Relaxed structures: ScInN2

A uniaxial stress strained ScInN2 along [100]. Positive strain is tensile. Indices refer to the conventional cell of the ordered crystal (P4/mmm). On the cubic axes of the simpler crystal in which Sc and In aren't told apart, [100] is of the type <110>. The atoms and the rest of the lattice relaxed, so that the only stress is the imposed one.

ScInN2 (P4/mmm), -0.5% uniaxial strain along [100], relaxed in PBEsol (VASP):
{"group": "Pmmm", "cell": {"a": 3.204, "b": 3.221, "c": 4.616}, "sites": [["In", "1a", 0, 0, 0], ["N", "1c", 0, 0, 0.5], ["N", "1f", 0.5, 0.5, 0], ["Sc", "1h", 0.5, 0.5, 0.5]]}

ScInN2 (P4/mmm), -1% uniaxial strain along [100], relaxed in PBEsol (VASP):
{"group": "Pmmm", "cell": {"a": 3.187, "b": 3.223, "c": 4.624}, "sites": [["In", "1a", 0, 0, 0], ["N", "1c", 0, 0, 0.5], ["N", "1f", 0.5, 0.5, 0], ["Sc", "1h", 0.5, 0.5, 0.5]]}

ScInN2 (P4/mmm), -1.5% uniaxial strain along [100], relaxed in PBEsol (VASP):
{"group": "Pmmm", "cell": {"a": 3.171, "b": 3.225, "c": 4.632}, "sites": [["In", "1a", 0, 0, 0], ["N", "1c", 0, 0, 0.5], ["N", "1f", 0.5, 0.5, 0], ["Sc", "1h", 0.5, 0.5, 0.5]]}

ScInN2 (P4/mmm), -1.5% uniaxial strain along [100], other dimensions held, relaxed in PBEsol (VASP):
{"group": "Pmmm", "cell": {"a": 3.171, "b": 3.22, "c": 4.607}, "sites": [["In", "1a", 0, 0, 0], ["N", "1c", 0, 0, 0.5], ["N", "1f", 0.5, 0.5, 0], ["Sc", "1h", 0.5, 0.5, 0.5]]}
